Relaxed structures: HfZr4N5

A uniaxial stress strained HfZr4N5 along [0001]. Positive strain is tensile. Indices refer to the conventional cell of the ordered crystal (R-3m). On the cubic axes of the simpler crystal in which Zr and Hf aren't told apart, [0001] is of the type <111>. The atoms and the rest of the lattice relaxed, so that the only stress is the imposed one.

HfZr4N5 (R-3m), -1.5% uniaxial strain along [0001], relaxed in PBE (VASP):
{"group": "R-3m", "cell": {"a": 3.252, "c": 39.218}, "sites": [["Hf", "3b", 0, 0, 0.5], ["N", "3a", 0, 0, 0], ["N", "6c", 0, 0, 0.1985], ["N", "6c", 0, 0, 0.4002], ["Zr", "6c", 0, 0, 0.1001], ["Zr", "6c", 0, 0, 0.2997]]}

HfZr4N5 (R-3m), +1.5% uniaxial strain along [0001], relaxed in PBE (VASP):
{"group": "R-3m", "cell": {"a": 3.223, "c": 40.412}, "sites": [["Hf", "3b", 0, 0, 0.5], ["N", "3a", 0, 0, 0], ["N", "6c", 0, 0, 0.1984], ["N", "6c", 0, 0, 0.4001], ["Zr", "6c", 0, 0, 0.1001], ["Zr", "6c", 0, 0, 0.2998]]}

HfZr4N5 (R-3m), +3% uniaxial strain along [0001], relaxed in PBE (VASP):
{"group": "R-3m", "cell": {"a": 3.21, "c": 41.009}, "sites": [["Hf", "3b", 0, 0, 0.5], ["N", "3a", 0, 0, 0], ["N", "6c", 0, 0, 0.1983], ["N", "6c", 0, 0, 0.4001], ["Zr", "6c", 0, 0, 0.1001], ["Zr", "6c", 0, 0, 0.2998]]}

HfZr4N5 (R-3m), +3% uniaxial strain along [0001], other dimensions held, relaxed in PBE (VASP):
{"group": "R-3m", "cell": {"a": 3.237, "c": 41.009}, "sites": [["Hf", "3b", 0, 0, 0.5], ["N", "3a", 0, 0, 0], ["N", "6c", 0, 0, 0.1983], ["N", "6c", 0, 0, 0.4001], ["Zr", "6c", 0, 0, 0.1001], ["Zr", "6c", 0, 0, 0.2998]]}
